Computed properties of SrCuPbO4 (I4mm)

The starting structure is that of Sr2CuO4 (I4/mmm), with 1/2 of the Sr replaced by Pb in one ordered arrangement.

Method
PBEsol: plane-wave DFT (VASP), gave the structure
SevenNet-l3i5: machine-learned potential, relaxed for itself

Computing times, on virtual CPUs of a shared server
Method | k-points | One run
PBEsol (VASP) | 11×11×11 | 5 min on 1 CPU
r2SCAN (VASP) | 11×11×11 | 6.4 min on 4 CPUs
SevenNet-l3i5 | n/a | under 1 s on 1 CPU
One run is the wall time to compute the 7-atom cell from scratch, at fixed geometry with those k-points, plus any analysis of its bands, orbitals and charges, which differs between methods.

A machine-learned potential finds that this structure, once disturbed, distorts and gains at least 31 meV per atom. The density of states is a broadened average over interpolated bands, and can be 20% or more from the value at the Fermi level itself.

Structure
The crystal is tetragonal (I4mm). Its primitive cell in extended XYZ format, in Å:
7
Lattice="0 -3.8229 0 -3.8229 0 0 1.9115 -1.9115 -6.0798" pbc="T T T"
O 0 -1.911 -0.066
O -1.911 -1.911 -4.047
O 0 -3.823 -1.938
O -1.911 -3.823 -0.066
Cu -1.911 -1.911 -6.06
Sr 0 -3.823 -4.345
Pb -1.911 -1.911 -1.717

Properties
Formation energy (eV/atom): PBEsol gives −1.386, SevenNet-l3i5 gives −1.269
Volume per atom (Å³): PBEsol gives 12.69, SevenNet-l3i5 gives 13.45
Density of states at E_F (states/eV per atom): PBEsol gives 0.32

It has no band gap in PBEsol, and the states at the Fermi level are mainly O p and Cu d.

Stability
At 0 K, SevenNet-l3i5 finds it unstable, with imaginary vibration at the zone centre (down to 74i cm⁻¹).